Relaxed structures: PbSiC2

In PbSiC2, every Pb atom was replaced by Ti, Sn, Hf or Ta. Each began in the structure of PbSiC2, and the atoms and the lattice relaxed within its symmetry.

TiSiC2 (Pmm2), unstable to distortion according to a learned potential, relaxed in r2SCAN+rVV10 (VASP):
{"group": "Pmm2", "cell": {"a": 2.574, "b": 2.976, "c": 5.867}, "sites": [["C", "1b", 0, 0.5, 0.3187], ["C", "1d", 0.5, 0.5, 0.446], ["Si", "1c", 0.5, 0, 0.6789], ["Ti", "1a", 0, 0, 0.0563]]}

TaSiC2 (Pmm2), unstable to distortion according to a learned potential, relaxed in r2SCAN+rVV10 (VASP):
{"group": "Pmm2", "cell": {"a": 2.586, "b": 2.887, "c": 6.181}, "sites": [["C", "1b", 0, 0.5, 0.3326], ["C", "1d", 0.5, 0.5, 0.4562], ["Si", "1c", 0.5, 0, 0.6716], ["Ta", "1a", 0, 0, 0.0396]]}

TiSiC2 (Pmm2), held on the lattice of PbSiC2, relaxed in r2SCAN+rVV10 (VASP):
{"group": "Pmm2", "cell": {"a": 2.671, "b": 3.138, "c": 7.482}, "sites": [["C", "1b", 0, 0.5, 0.3272], ["C", "1d", 0.5, 0.5, 0.4322], ["Si", "1c", 0.5, 0, 0.6025], ["Ti", "1a", 0, 0, 0.138]]}

TiSiC2 (Pmm2), held on the lattice of PbSiC2, relaxed in rev-vdW-DF2 (VASP):
{"group": "Pmm2", "cell": {"a": 2.683, "b": 3.153, "c": 7.405}, "sites": [["C", "1b", 0, 0.5, 0.3272], ["C", "1d", 0.5, 0.5, 0.4309], ["Si", "1c", 0.5, 0, 0.6096], ["Ti", "1a", 0, 0, 0.1324]]}
